Relaxed structures: Ti6SnPb

In Ti6SnPb, a fraction x of the Ti atoms was replaced by Ta. Every composition used one cell of 16 atoms with 12 of these sites, and the atoms and the lattice relaxed.

Ti6SnPb (F4132), relaxed in r2SCAN:
{"group": "F4_132", "cell": {"a": 10.51}, "sites": [["Pb", "8a", 0, 0, 0], ["Sn", "8b", 0, 0, 0.5], ["Ti", "48g", 0.0057, 0.125, 0.7443]]}

Ti6SnPb (F4132), relaxed in PBEsol:
{"group": "F4_132", "cell": {"a": 10.41}, "sites": [["Pb", "8a", 0, 0, 0], ["Sn", "8b", 0, 0, 0.5], ["Ti", "48g", 0.0052, 0.125, 0.7448]]}

Ta2Ti4SnPb (C2), relaxed in PBEsol:
{"group": "C2", "cell": {"a": 12.813, "b": 7.341, "c": 7.5, "beta": 125.61}, "sites": [["Pb", "4c", 0.1257, 0.8743, 0.8641], ["Sn", "4c", 0.125, 0.3752, 0.3622], ["Ta", "4c", 0.12, 0.4873, 0.7305], ["Ta", "4c", 0.1304, 0.9971, 0.2499], ["Ti", "2a", 0, 0.6268, 0], ["Ti", "2b", 0, 0.1458, 0.5], ["Ti", "4c", 0.119, 0.2494, 0.9958], ["Ti", "4c", 0.129, 0.7417, 0.495], ["Ti", "4c", 0.2498, 0.1387, 0.739]]}

Ta4Ti2SnPb (C2), relaxed in PBEsol:
{"group": "C2", "cell": {"a": 12.746, "b": 7.421, "c": 7.436, "beta": 123.99}, "sites": [["Pb", "4c", 0.124, 0.8751, 0.8613], ["Sn", "4c", 0.1255, 0.3751, 0.3634], ["Ta", "2a", 0, 0.6184, 0], ["Ta", "2b", 0, 0.1391, 0.5], ["Ta", "4c", 0.1232, 0.4882, 0.7404], ["Ta", "4c", 0.1319, 0.9996, 0.2554], ["Ta", "4c", 0.2484, 0.6445, 0.2568], ["Ti", "4c", 0.1178, 0.2494, 0.9915], ["Ti", "4c", 0.1275, 0.7394, 0.4923]]}

Ta11TiSn2Pb2 (C2), relaxed in PBEsol:
{"group": "C2", "cell": {"a": 12.855, "b": 7.43, "c": 7.524, "beta": 124.84}, "sites": [["Pb", "4c", 0.1215, 0.872, 0.8756], ["Sn", "4c", 0.1214, 0.3774, 0.3698], ["Ta", "2b", 0, 0.1285, 0.5], ["Ta", "4c", 0.1219, 0.2558, 0.0018], ["Ta", "4c", 0.1253, 0.4925, 0.7429], ["Ta", "4c", 0.1302, 0.7497, 0.5053], ["Ta", "4c", 0.1347, 0.005, 0.2638], ["Ta", "4c", 0.2497, 0.1281, 0.7408], ["Ti", "2a", 0, 0.6103, 0]]}

Ta6SnPb (F4132), relaxed in PBEsol:
{"group": "F4_132", "cell": {"a": 10.577}, "sites": [["Pb", "8b", 0, 0, 0.5], ["Sn", "8a", 0, 0, 0], ["Ta", "48g", 0.0042, 0.125, 0.2458]]}
